Relaxed structures: RbLiCrO4

In RbLiCrO4, every Cr atom was replaced by Mo or W. Each began in the structure of RbLiCrO4, and the atoms and the lattice relaxed within its symmetry.

RbLiCrO4 (P63), relaxed in HSE06 (our DFT code):
{"group": "P6_3", "cell": {"a": 5.418, "c": 9.205}, "sites": [["Cr", "2b", "1/3", "2/3", 0.796], ["Li", "2b", "1/3", "2/3", 0.1836], ["O", "2b", "1/3", "2/3", 0.9729], ["O", "6c", 0.0392, 0.3939, 0.7394], ["Rb", "2a", 0, 0, 0.0021]]}

RbLiCrO4 (P63), relaxed in PBEsol (our DFT code):
{"group": "P6_3", "cell": {"a": 5.359, "c": 9.166}, "sites": [["Cr", "2b", "1/3", "2/3", 0.796], ["Li", "2b", "1/3", "2/3", 0.1851], ["O", "2b", "1/3", "2/3", 0.9755], ["O", "6c", 0.0376, 0.3819, 0.7388], ["Rb", "2a", 0, 0, 0.4997]]}

RbLiCrO4 (P63), relaxed in TPSS (VASP):
{"group": "P6_3", "cell": {"a": 5.477, "c": 9.216}, "sites": [["Cr", "2b", "1/3", "2/3", 0.7954], ["Li", "2b", "1/3", "2/3", 0.1905], ["O", "2b", "1/3", "2/3", 0.9758], ["O", "6c", 0.037, 0.3882, 0.7376], ["Rb", "2a", 0, 0, 0.4982]]}

RbLiCrO4 (P63), relaxed in B1WC (VASP):
{"group": "P6_3", "cell": {"a": 5.358, "c": 9.152}, "sites": [["Cr", "2b", "1/3", "2/3", 0.7961], ["Li", "2b", "1/3", "2/3", 0.1847], ["O", "2b", "1/3", "2/3", 0.9746], ["O", "6c", 0.0387, 0.3847, 0.7391], ["Rb", "2a", 0, 0, 0.0002]]}

RbLiCrO4 (P63), relaxed in AM05 (SIESTA):
{"group": "P6_3", "cell": {"a": 5.45, "c": 9.262}, "sites": [["Cr", "2b", "1/3", "2/3", 0.7957], ["Li", "2b", "1/3", "2/3", 0.1866], ["O", "2b", "1/3", "2/3", 0.9739], ["O", "6c", 0.0408, 0.3858, 0.7388], ["Rb", "2a", 0, 0, 0.0003]]}

RbLiMoO4 (P63), relaxed in PBEsol (our DFT code):
{"group": "P6_3", "cell": {"a": 5.517, "c": 9.523}, "sites": [["Li", "2b", "1/3", "2/3", 0.1808], ["Mo", "2b", "1/3", "2/3", 0.7939], ["O", "2b", "1/3", "2/3", 0.9796], ["O", "6c", 0.022, 0.3707, 0.7349], ["Rb", "2a", 0, 0, 0.0136]]}

RbLiMoO4 (P63), relaxed in r2SCAN (our DFT code):
{"group": "P6_3", "cell": {"a": 5.513, "c": 9.546}, "sites": [["Li", "2b", "1/3", "2/3", 0.1804], ["Mo", "2b", "1/3", "2/3", 0.7944], ["O", "2b", "1/3", "2/3", 0.9796], ["O", "6c", 0.0215, 0.371, 0.7358], ["Rb", "2a", 0, 0, 0.0109]]}

RbLiMoO4 (P63), relaxed in TPSS (VASP):
{"group": "P6_3", "cell": {"a": 5.62, "c": 9.654}, "sites": [["Li", "2b", "1/3", "2/3", 0.1793], ["Mo", "2b", "1/3", "2/3", 0.7937], ["O", "2b", "1/3", "2/3", 0.9785], ["O", "6c", 0.0216, 0.3785, 0.7346], ["Rb", "2a", 0, 0, 0.0174]]}

RbLiMoO4 (P63), relaxed in B1WC (VASP):
{"group": "P6_3", "cell": {"a": 5.519, "c": 9.522}, "sites": [["Li", "2b", "1/3", "2/3", 0.1799], ["Mo", "2b", "1/3", "2/3", 0.7938], ["O", "2b", "1/3", "2/3", 0.9785], ["O", "6c", 0.0229, 0.3742, 0.7349], ["Rb", "2a", 0, 0, 0.0161]]}

RbLiMoO4 (P63), relaxed in AM05 (SIESTA):
{"group": "P6_3", "cell": {"a": 5.609, "c": 9.614}, "sites": [["Li", "2b", "1/3", "2/3", 0.1828], ["Mo", "2b", "1/3", "2/3", 0.7936], ["O", "2b", "1/3", "2/3", 0.9785], ["O", "6c", 0.0247, 0.3742, 0.7349], ["Rb", "2a", 0, 0, 0.0131]]}

RbLiWO4 (P63), relaxed in PBEsol (our DFT code):
{"group": "P6_3", "cell": {"a": 5.539, "c": 9.577}, "sites": [["Li", "2b", "1/3", "2/3", 0.1795], ["O", "2b", "1/3", "2/3", 0.9797], ["O", "6c", 0.0201, 0.371, 0.7342], ["Rb", "2a", 0, 0, 0.0174], ["W", "2b", "1/3", "2/3", 0.7937]]}

RbLiWO4 (P63), relaxed in r2SCAN (our DFT code):
{"group": "P6_3", "cell": {"a": 5.531, "c": 9.589}, "sites": [["Li", "2b", "1/3", "2/3", 0.1794], ["O", "2b", "1/3", "2/3", 0.9797], ["O", "6c", 0.0198, 0.3712, 0.7352], ["Rb", "2a", 0, 0, 0.014], ["W", "2b", "1/3", "2/3", 0.7942]]}

RbLiWO4 (P63), relaxed in TPSS (VASP):
{"group": "P6_3", "cell": {"a": 5.647, "c": 9.699}, "sites": [["Li", "2b", "1/3", "2/3", 0.179], ["O", "2b", "1/3", "2/3", 0.9789], ["O", "6c", 0.0197, 0.3783, 0.7337], ["Rb", "2a", 0, 0, 0.0204], ["W", "2b", "1/3", "2/3", 0.7934]]}

RbLiWO4 (P63), relaxed in TM (VASP):
{"group": "P6_3", "cell": {"a": 5.468, "c": 9.58}, "sites": [["Li", "2b", "1/3", "2/3", 0.1804], ["O", "2b", "1/3", "2/3", 0.9819], ["O", "6c", 0.0173, 0.3599, 0.736], ["Rb", "2a", 0, 0, 0.008], ["W", "2b", "1/3", "2/3", 0.7947]]}

RbLiWO4 (P63), relaxed in B1WC (VASP):
{"group": "P6_3", "cell": {"a": 5.547, "c": 9.593}, "sites": [["Li", "2b", "1/3", "2/3", 0.1786], ["O", "2b", "1/3", "2/3", 0.9789], ["O", "6c", 0.0202, 0.3734, 0.7339], ["Rb", "2a", 0, 0, 0.02], ["W", "2b", "1/3", "2/3", 0.7935]]}

RbLiWO4 (P63), relaxed in AM05 (SIESTA):
{"group": "P6_3", "cell": {"a": 5.636, "c": 9.672}, "sites": [["Li", "2b", "1/3", "2/3", 0.181], ["O", "2b", "1/3", "2/3", 0.9782], ["O", "6c", 0.0233, 0.3754, 0.7342], ["Rb", "2a", 0, 0, 0.0179], ["W", "2b", "1/3", "2/3", 0.7933]]}

RbLiWO4 (P63), held on the lattice of RbLiCrO4, relaxed in HSE06 (our DFT code):
{"group": "P6_3", "cell": {"a": 5.419, "c": 9.205}, "sites": [["Li", "2b", "1/3", "2/3", 0.185], ["O", "2b", "1/3", "2/3", 0.9842], ["O", "6c", 0.0182, 0.3605, 0.735], ["Rb", "2a", 0, 0, 0.0054], ["W", "2b", "1/3", "2/3", 0.7933]]}

RbLiWO4 (P63), held on the lattice of RbLiCrO4, relaxed in PBEsol (our DFT code):
{"group": "P6_3", "cell": {"a": 5.359, "c": 9.166}, "sites": [["Li", "2b", "1/3", "2/3", 0.1868], ["O", "2b", "1/3", "2/3", 0.986], ["O", "6c", 0.0166, 0.3509, 0.7347], ["Rb", "2a", 0, 0, 0.0029], ["W", "2b", "1/3", "2/3", 0.7932]]}

RbLiWO4 (P63), held on the lattice of RbLiCrO4, relaxed in r2SCAN (our DFT code):
{"group": "P6_3", "cell": {"a": 5.363, "c": 9.196}, "sites": [["Li", "2b", "1/3", "2/3", 0.1856], ["O", "2b", "1/3", "2/3", 0.9854], ["O", "6c", 0.0161, 0.3531, 0.7352], ["Rb", "2a", 0, 0, 0.0028], ["W", "2b", "1/3", "2/3", 0.7934]]}

RbLiWO4 (P63), held on the lattice of RbLiCrO4, relaxed in TPSS (VASP):
{"group": "P6_3", "cell": {"a": 5.456, "c": 9.309}, "sites": [["Li", "2b", "1/3", "2/3", 0.1837], ["O", "2b", "1/3", "2/3", 0.9851], ["O", "6c", 0.0165, 0.3563, 0.735], ["Rb", "2a", 0, 0, 0.0057], ["W", "2b", "1/3", "2/3", 0.7933]]}

RbLiWO4 (P63), held on the lattice of RbLiCrO4, relaxed in TM (VASP):
{"group": "P6_3", "cell": {"a": 5.269, "c": 9.407}, "sites": [["Li", "2b", "1/3", "2/3", 0.1887], ["O", "2b", "1/3", "2/3", 0.9845], ["O", "6c", 0.0137, 0.3412, 0.7352], ["Rb", "2a", 0, 0, 0.4996], ["W", "2b", "1/3", "2/3", 0.7943]]}

RbLiWO4 (P63), held on the lattice of RbLiCrO4, relaxed in B1WC (VASP):
{"group": "P6_3", "cell": {"a": 5.357, "c": 9.151}, "sites": [["Li", "2b", "1/3", "2/3", 0.1864], ["O", "2b", "1/3", "2/3", 0.9858], ["O", "6c", 0.0166, 0.3514, 0.7347], ["Rb", "2a", 0, 0, 0.0035], ["W", "2b", "1/3", "2/3", 0.793]]}

RbLiWO4 (P63), held on the lattice of RbLiCrO4, relaxed in AM05 (SIESTA):
{"group": "P6_3", "cell": {"a": 5.45, "c": 9.261}, "sites": [["Li", "2b", "1/3", "2/3", 0.1879], ["O", "2b", "1/3", "2/3", 0.9846], ["O", "6c", 0.0197, 0.3554, 0.7344], ["Rb", "2a", 0, 0, 0.0043], ["W", "2b", "1/3", "2/3", 0.7928]]}
